Crystal record: BaGaGeF (P4/nmm)

This crystal was built from BaAlGeF (P4/nmm) by replacing Al by Ga.

How was it computed?
r2SCAN: meta-GGA DFT (VASP), gave the structure
PBEsol: plane-wave DFT (Quantum ESPRESSO), relaxed for itself
PET-MAD-S 1.6: machine-learned potential, relaxed for itself
SG4: plane-wave DFT (VASP), relaxed for itself

Computing times, on virtual CPUs of a shared Intel Xeon server
Method | k-points | One run
r2SCAN (VASP) | 9×9×4 | not given
r2SCAN (GPAW) | 9×9×4 | 3 min on 8 CPUs
PBEsol (Quantum ESPRESSO) | 9×9×4 | not given
SG4 (VASP) | 9×9×4 | not given
SCAN (VASP) | 9×9×4 | not given
HSE06 (VASP) | 8×8×4 | not given
PET-MAD-S 1.6 | n/a | under 1 s on 1 CPU
One run is the wall time to compute the 8-atom cell from scratch, at fixed geometry with those k-points, plus any analysis of its bands, orbitals and charges, which differs between methods. HSE06 (VASP) takes its exact exchange from every second k-point along each axis.

SG4 is a GGA for solids, built on the semiclassical atom's expansion to fourth order. The density of states is a broadened average over interpolated bands, and can be 20% or more from the value at the Fermi level itself.

Where are the atoms?
The crystal is tetragonal, P4/nmm (No. 129, origin choice 1), with a = 4.257 Å, c = 9.758 Å. Its sites are F 2b (0, 0, 1/2); Ga 2a (0, 0, 0); Ge 2c (0, 1/2, 0.159); Ba 2c (1/2, 0, 0.341).

What does the calculation predict?
Formation energy (eV/atom): r2SCAN gives −1.856, PBEsol gives −1.716, PET-MAD-S 1.6 gives −1.861, SG4 gives −1.687
Volume per atom (Å³): r2SCAN gives 22.11, PBEsol gives 21.58, PET-MAD-S 1.6 gives 22.26, SG4 gives 21.35
Bulk modulus (GPa): PET-MAD-S 1.6 gives 44
Density of states at E_F (states/eV per atom): r2SCAN gives 0.09, PBEsol gives 0.11, SG4 gives 0.10

It has no band gap in r2SCAN. It has none in HSE06 either. With 12×12×5 k-points in place of 9×9×4, r2SCAN gives a density of states at E_F of 0.15 states/eV per atom.

What is known of its stability?
At 0 K, PET-MAD-S 1.6 finds no imaginary vibration in a supercell of 32 atoms.